Computed properties of Lu2Ga (I4/mmm)

Lu2Ga was built from Y2Ga (I4/mmm) by replacing Y by Lu.

How was it computed?
r2SCAN: meta-GGA DFT (our DFT code), gave the structure
HSE06: hybrid DFT (our DFT code), relaxed for itself

Computing times, on virtual CPUs of a shared AMD EPYC server
Method | k-points | One run
r2SCAN (our DFT code) | 10×10×10 | 34 s on 1 CPU
SCAN (GPAW) | 10×10×10 | not given
HSE06 (our DFT code) | 8×8×8 | 47 s on 4 CPUs
One run is the wall time to compute the 3-atom cell from scratch, at fixed geometry with those k-points, plus any analysis of its bands, orbitals and charges, which differs between methods.

The plasma energy is the unscreened one, from the bands' slopes on the Fermi surface, which was sampled on a fine grid of its own, and not on the k-mesh. It is not the plasmon's energy, which is shifted by transitions between bands. Among metals that have been measured, Drude fits to optical data mostly come within 10% of such values for simple and noble metals. They are up to about 40% lower for transition metals and their compounds, and lower still for strongly correlated ones. The mean over directions is a root mean square, and can be far from the value in any one direction: here the values in the basal plane and along c differ by a factor of up to 1.8. The resistivity is only the part that phonons cause in a perfect, ordered crystal, by the Boltzmann equation with harmonic phonons and no thermal expansion. In tests, half of 74 compounds measured 1.1 to 2 times r2SCAN's value, or 1.2 to 2.1 times PBEsol's, in part from their defects. A quarter measured more, carbides often several times as much, and a few about a third less than was computed. The mean over directions is the inverse of the mean conductivity, and is near a polycrystal's value. HSE06 tends to make a metal's bands too wide and its moments too large, so a GGA is often nearer to measurement.

What does the calculation predict?
Method | Formation energy (eV/atom) | Volume per atom (Å³) | Resistivity from phonons at 300 K (mean over directions), in μΩ cm | Drude plasma energy (mean over directions), in eV
r2SCAN | −0.425 | 23.76 | 38.5 | 3.73
HSE06 | −0.419 | 24.60 | n/a | n/a

It has no band gap in r2SCAN, and the states at the Fermi level are mainly Lu d. It has none in HSE06 either.

What is known of its stability?
At 0 K, r2SCAN finds no imaginary vibration in a supercell of 192 atoms.

Where are the atoms?
The crystal is tetragonal (I4/mmm). Its primitive cell in extended XYZ format, in Å:
3
Lattice="0 -3.3356 0 -3.3356 0 0 1.6678 -1.6678 -6.4058" pbc="T T T"
Ga 0 0 0
Lu -1.668 -1.668 -1.885
Lu 0 -3.336 -4.521